Crystal record: CaRhCl6 (R-3m)

CaRhCl6 was built from BaRhF6 (R-3m) by replacing F by Cl, then replacing Ba by Ca.

Method
We optimised the atoms and lattice with plane-wave PBEsol in our DFT code, keeping the symmetry. For comparison we relaxed it with the machine-learned potential SevenNet-l3i5, r2SCAN (our DFT code) and MS0 (VASP).

Computing times, on virtual CPUs of a shared AMD EPYC server
Method | k-points | One run
PBEsol (our DFT code) | 7×7×7 | 40 s on 1 CPU
r2SCAN (our DFT code) | 7×7×7 | 34 s on 1 CPU
MS0 (VASP) | 7×7×7 | not given
SevenNet-l3i5 | n/a | under 1 s on 1 CPU
One run is the wall time to compute the 8-atom cell from scratch, at fixed geometry with those k-points, plus any analysis of its bands, orbitals and charges, which differs between methods.

The cell's proportions changed by 48% as it relaxed. A machine-learned potential finds that this structure, once disturbed, distorts and gains at least 16 meV per atom. MS0 is the first meta-GGA “made simple”. The density of states is a broadened average over interpolated bands, and can be 20% or more from the value at the Fermi level itself.

Structure
data_CaRhCl6
_symmetry_space_group_name_H-M 'R-3m'
_symmetry_Int_Tables_number 166
_cell_length_a 11.188
_cell_length_b 11.188
_cell_length_c 6.636
_cell_angle_alpha 90
_cell_angle_beta 90
_cell_angle_gamma 120
loop_
_atom_site_label
_atom_site_fract_x
_atom_site_fract_y
_atom_site_fract_z
Cl1 0.1941 0.097 0.2971
Rh1 0 0 0.5
Ca1 0 0 0

Stability
At 0 K, PBEsol finds almost no stiffness against one strain.

Properties
Property | Method and value
Formation energy (eV/atom) | PBEsol gives −1.204, SevenNet-l3i5 gives −1.178, r2SCAN gives −1.350, MS0 gives −1.233
Volume per atom (Å³) | PBEsol gives 29.97, SevenNet-l3i5 gives 37.09, r2SCAN gives 30.79, MS0 gives 31.25
Density of states at E_F (states/eV per atom) | PBEsol gives 1.53, r2SCAN gives 1.55, MS0 gives 1.47
Highest phonon at Γ (cm⁻¹) | PBEsol gives 334, SevenNet-l3i5 gives 306, r2SCAN gives 328

It has no band gap in PBEsol, and the states at the Fermi level are mainly Cl p and Rh d. In GPAW, PBEsol gives a volume per atom of 29.20 Å³. The hybrid HSE06 in our DFT code has no result, as its electronic state failed the program's own checks. The hybrid HSE06 in the program VASP has no result, as it failed a test of convergence.